Relaxed structures: Ga2S3

One point defect at a time was put into Ga2S3: S vacancy (site 2 of 3); Ga vacancy (site 1 of 2); Li interstitial. The perfect cell has 30 atoms. Its lattice was held, and the atoms relaxed.

A neutral S vacancy (site 2 of 3) in Ga2S3 (Cc), 30-atom cell, relaxed in PBE (GPAW):
29
Lattice="-3.698 0 6.1176 7.7549 0 6.1337 -5.7264 9.8475 -0.0081" pbc="T T T"
S -3.929 7.195 0.204
Ga -1.959 3.955 2.257
Ga -3.744 7.24 2.694
S -0.062 2.728 2.958
S -1.919 5.975 3.224
Ga -3.63 8.845 4.872
Ga -3.761 2.654 5.319
Ga 0.116 2.867 5.284
Ga 0.174 9.425 5.386
Ga 2.038 5.959 5.451
Ga -5.678 6.149 5.534
S 0.235 0.582 5.883
S 3.829 0.416 5.999
S -5.712 3.827 6.032
S -1.872 3.891 6.057
S 0.093 7.139 6.066
S -3.735 0.594 6.211
S 1.917 3.841 6.223
S -3.905 7.19 6.41
Ga 0.66 0.961 8.07
Ga 4.086 0.383 8.357
Ga -1.749 3.742 8.395
Ga 0.189 7.193 8.432
S 3.929 2.664 9.081
S -3.674 9.278 9.103
S -1.711 5.983 9.177
S 2.023 6.012 9.297
S 0.145 9.264 9.295
S -0.156 2.485 9.432

A neutral Ga vacancy (site 1 of 2) in Ga2S3 (Cc), 30-atom cell, spin-polarized, relaxed in PBE (GPAW):
29
Lattice="-3.698 0 6.1176 7.7549 0 6.1337 -5.7264 9.8475 -0.0081" pbc="T T T"
Ga -1.87 4.047 2.376
Ga -3.794 7.148 2.383
S -0.002 2.755 3.102
S -3.869 9.381 3.127
S -1.875 6.213 3.162
Ga 0.301 9.316 5.169
Ga -3.667 2.708 5.269
Ga 2.105 5.834 5.402
Ga -5.596 6.104 5.414
Ga 0.216 2.811 5.45
Ga -3.624 9.149 5.498
S -3.598 0.529 5.937
S 0.165 7.046 5.924
S 0.177 0.529 6.13
S -5.59 3.866 6.132
S -7.561 7.182 6.121
S -1.765 3.805 6.202
S -3.672 7.001 6.161
S 2.06 3.784 6.296
S 4.179 0.272 6.458
Ga -0.02 7.294 8.215
S -0.889 9.501 8.342
Ga 0.17 0.577 8.501
Ga -1.627 3.641 8.541
S -3.919 8.927 9.087
S 3.945 3.071 9.167
S -1.719 5.934 9.16
S 1.9 6.238 9.176
S 0.171 2.618 9.437

A neutral Li interstitial in Ga2S3 (Cc), 30-atom cell, relaxed in PBE (GPAW):
31
Lattice="-3.698 0 6.1176 7.7549 0 6.1337 -5.7264 9.8475 -0.0081" pbc="T T T"
Ga -1.867 3.92 2.259
Ga -3.752 7.112 2.266
S -3.801 9.387 2.947
S 0.036 2.719 3.016
S -1.836 6.089 2.972
Ga -3.77 2.67 5.291
Ga 2.03 5.955 5.293
Li -1.926 6.133 5.332
Ga -5.614 6.165 5.326
Ga -3.726 9.332 5.285
Ga 0.137 9.516 5.346
Ga 0.212 2.868 5.352
S 0.071 0.619 6.035
S -5.644 3.913 6.017
S -7.584 7.229 6.021
S 0.143 7.234 6.049
S 3.87 0.674 6.082
S -1.837 3.824 6.087
S -3.762 0.629 6.211
S 1.992 3.919 6.229
S -3.819 7.257 6.216
Ga 4.031 0.503 8.439
Ga 0.172 0.719 8.388
Ga 0.146 7.281 8.427
Ga -1.662 3.761 8.476
S 3.922 2.783 9.088
S -1.789 6.047 9.065
S 2.035 6.039 9.115
S -3.698 9.315 9.123
S 0.205 2.789 9.256
S 0.137 9.359 9.274
